Relaxed structures: Cd2Zn2Se3Te

In Cd2Zn2Se3Te, every Cd atom was replaced by Mg or Pb. Each began in the structure of Cd2Zn2Se3Te, and the atoms and the lattice relaxed within its symmetry.

Cd2Zn2Se3Te (P3m1), relaxed in PBEsol (GPAW):
{"group": "P3m1", "cell": {"a": 4.186, "c": 13.956}, "sites": [["Cd", "1b", "1/3", "2/3", 0.5145], ["Cd", "1c", "2/3", "1/3", 0.2583], ["Se", "1b", "1/3", "2/3", 0.7026], ["Se", "1c", "2/3", "1/3", 0.4444], ["Se", "1c", "2/3", "1/3", 0.9296], ["Te", "1b", "1/3", "2/3", 0.1681], ["Zn", "1b", "1/3", "2/3", 0.9802], ["Zn", "1c", "2/3", "1/3", 0.7539]]}

Cd2Zn2Se3Te (P3m1), relaxed in BEEF-vdW (VASP):
{"group": "P3m1", "cell": {"a": 4.307, "c": 14.363}, "sites": [["Cd", "1b", "1/3", "2/3", 0.5145], ["Cd", "1c", "2/3", "1/3", 0.258], ["Se", "1b", "1/3", "2/3", 0.7026], ["Se", "1c", "2/3", "1/3", 0.4444], ["Se", "1c", "2/3", "1/3", 0.9293], ["Te", "1b", "1/3", "2/3", 0.1681], ["Zn", "1b", "1/3", "2/3", 0.9804], ["Zn", "1c", "2/3", "1/3", 0.7543]]}

Mg2Zn2Se3Te (P3m1), relaxed in PBEsol (GPAW) (doubtful):
{"group": "P3m1", "cell": {"a": 4.148, "c": 13.791}, "sites": [["Mg", "1b", "1/3", "2/3", 0.5111], ["Mg", "1c", "2/3", "1/3", 0.2607], ["Se", "1b", "1/3", "2/3", 0.6979], ["Se", "1c", "2/3", "1/3", 0.4464], ["Se", "1c", "2/3", "1/3", 0.9294], ["Te", "1b", "1/3", "2/3", 0.1719], ["Zn", "1b", "1/3", "2/3", 0.9823], ["Zn", "1c", "2/3", "1/3", 0.752]]}

Mg2Zn2Se3Te (P3m1), relaxed in BEEF-vdW (VASP):
{"group": "P3m1", "cell": {"a": 4.244, "c": 14.014}, "sites": [["Mg", "1b", "1/3", "2/3", 0.5086], ["Mg", "1c", "2/3", "1/3", 0.2612], ["Se", "1b", "1/3", "2/3", 0.6946], ["Se", "1c", "2/3", "1/3", 0.4463], ["Se", "1c", "2/3", "1/3", 0.9296], ["Te", "1b", "1/3", "2/3", 0.1761], ["Zn", "1b", "1/3", "2/3", 0.9845], ["Zn", "1c", "2/3", "1/3", 0.7508]]}

Mg2Zn2Se3Te (P3m1), relaxed in r2SCAN (GPAW):
{"group": "P3m1", "cell": {"a": 4.17, "c": 13.817}, "sites": [["Mg", "1b", "1/3", "2/3", 0.5103], ["Mg", "1c", "2/3", "1/3", 0.2607], ["Se", "1b", "1/3", "2/3", 0.697], ["Se", "1c", "2/3", "1/3", 0.4463], ["Se", "1c", "2/3", "1/3", 0.9294], ["Te", "1b", "1/3", "2/3", 0.1732], ["Zn", "1b", "1/3", "2/3", 0.9829], ["Zn", "1c", "2/3", "1/3", 0.7519]]}

Pb2Zn2Se3Te (P3m1), unstable to distortion according to a learned potential, relaxed in BEEF-vdW (VASP):
{"group": "P3m1", "cell": {"a": 4.221, "c": 17.066}, "sites": [["Pb", "1b", "1/3", "2/3", 0.5312], ["Pb", "1c", "2/3", "1/3", 0.2402], ["Se", "1b", "1/3", "2/3", 0.7349], ["Se", "1c", "2/3", "1/3", 0.44], ["Se", "1c", "2/3", "1/3", 0.9307], ["Te", "1b", "1/3", "2/3", 0.1343], ["Zn", "1b", "1/3", "2/3", 0.9659], ["Zn", "1c", "2/3", "1/3", 0.7745]]}

Mg2Zn2Se3Te (P3m1), held on the lattice of Cd2Zn2Se3Te, relaxed in PBEsol (GPAW):
{"group": "P3m1", "cell": {"a": 4.186, "c": 13.956}, "sites": [["Mg", "1b", "1/3", "2/3", 0.511], ["Mg", "1c", "2/3", "1/3", 0.2602], ["Se", "1b", "1/3", "2/3", 0.6978], ["Se", "1c", "2/3", "1/3", 0.446], ["Se", "1c", "2/3", "1/3", 0.9293], ["Te", "1b", "1/3", "2/3", 0.172], ["Zn", "1b", "1/3", "2/3", 0.9828], ["Zn", "1c", "2/3", "1/3", 0.7525]]}

Mg2Zn2Se3Te (P3m1), held on the lattice of Cd2Zn2Se3Te, relaxed in BEEF-vdW (VASP):
{"group": "P3m1", "cell": {"a": 4.307, "c": 14.365}, "sites": [["Mg", "1b", "1/3", "2/3", 0.5086], ["Mg", "1c", "2/3", "1/3", 0.2607], ["Se", "1b", "1/3", "2/3", 0.6942], ["Se", "1c", "2/3", "1/3", 0.4454], ["Se", "1c", "2/3", "1/3", 0.9293], ["Te", "1b", "1/3", "2/3", 0.1764], ["Zn", "1b", "1/3", "2/3", 0.9853], ["Zn", "1c", "2/3", "1/3", 0.7519]]}
